Relaxed structures: MgCd4ZnS6

In MgCd4ZnS6, one Cd atom in 16 (site 3 of 4) was replaced by Ag or Hg. All runs used one cell of 48 atoms, in which the atoms and the lattice relaxed.

MgCd4ZnS6 (P3m1), relaxed in PBEsol (VASP):
{"group": "P3m1", "cell": {"a": 4.045, "c": 19.878}, "sites": [["Cd", "1b", "1/3", "2/3", 0.003], ["Cd", "1c", "2/3", "1/3", 0.1755], ["Cd", "1c", "2/3", "1/3", 0.4974], ["Cd", "1c", "2/3", "1/3", 0.8307], ["Mg", "1b", "1/3", "2/3", 0.662], ["S", "1b", "1/3", "2/3", 0.1297], ["S", "1b", "1/3", "2/3", 0.4519], ["S", "1b", "1/3", "2/3", 0.7849], ["S", "1c", "2/3", "1/3", 0.3027], ["S", "1c", "2/3", "1/3", 0.6241], ["S", "1c", "2/3", "1/3", 0.9574], ["Zn", "1b", "1/3", "2/3", 0.3349]]}

Ag substituting for Cd (site 3 of 4) in MgCd4ZnS6 (P3m1), 1 in 16, spin-polarized, relaxed in PBEsol (VASP):
{"group": "P3m1", "cell": {"a": 8.062, "c": 19.918}, "sites": [["Ag", "1a", 0, 0, 0.4997], ["Cd", "1a", 0, 0, 0.1761], ["Cd", "1a", 0, 0, 0.8298], ["Cd", "1b", "1/3", "2/3", 0.0034], ["Cd", "3d", 0.0004, 0.5002, 0.8307], ["Cd", "3d", 0.3329, 0.1665, 0.0029], ["Cd", "3d", 0.5001, 0.0003, 0.176], ["Cd", "3d", 0.5012, 0.0025, 0.4972], ["Mg", "1b", "1/3", "2/3", 0.6609], ["Mg", "3d", 0.3305, 0.1653, 0.6615], ["S", "1a", 0, 0, 0.3027], ["S", "1a", 0, 0, 0.6241], ["S", "1a", 0, 0, 0.9566], ["S", "1b", "1/3", "2/3", 0.1297], ["S", "1b", "1/3", "2/3", 0.4519], ["S", "1b", "1/3", "2/3", 0.7839], ["S", "3d", 0.0002, 0.5001, 0.9571], ["S", "3d", 0.3262, 0.1631, 0.4522], ["S", "3d", 0.3332, 0.1666, 0.1294], ["S", "3d", 0.3342, 0.1671, 0.7845], ["S", "3d", 0.5001, 0.0001, 0.3028], ["S", "3d", 0.5004, 0.0008, 0.6234], ["Zn", "1b", "1/3", "2/3", 0.3352], ["Zn", "3d", 0.3331, 0.1665, 0.3362]]}

Hg substituting for Cd (site 3 of 4) in MgCd4ZnS6 (P3m1), 1 in 16, relaxed in PBEsol (VASP):
{"group": "P3m1", "cell": {"a": 8.093, "c": 19.889}, "sites": [["Cd", "1a", 0, 0, 0.1753], ["Cd", "1a", 0, 0, 0.8305], ["Cd", "1b", "1/3", "2/3", 0.003], ["Cd", "3d", 0.0002, 0.5001, 0.8309], ["Cd", "3d", 0.0003, 0.5002, 0.4972], ["Cd", "3d", 0.3331, 0.1666, 0.0029], ["Cd", "3d", 0.5, 0, 0.1753], ["Hg", "1a", 0, 0, 0.4994], ["Mg", "1b", "1/3", "2/3", 0.662], ["Mg", "3d", 0.3349, 0.1674, 0.6622], ["S", "1a", 0, 0, 0.3024], ["S", "1a", 0, 0, 0.6264], ["S", "1a", 0, 0, 0.9572], ["S", "1b", "1/3", "2/3", 0.1296], ["S", "1b", "1/3", "2/3", 0.4516], ["S", "1b", "1/3", "2/3", 0.7848], ["S", "3d", 0, 0.5, 0.3025], ["S", "3d", 0.0001, 0.5, 0.9575], ["S", "3d", 0.0001, 0.5001, 0.6239], ["S", "3d", 0.3333, 0.1667, 0.1295], ["S", "3d", 0.3337, 0.1669, 0.785], ["S", "3d", 0.3345, 0.1672, 0.4514], ["Zn", "1b", "1/3", "2/3", 0.3347], ["Zn", "3d", 0.3329, 0.1665, 0.3345]]}
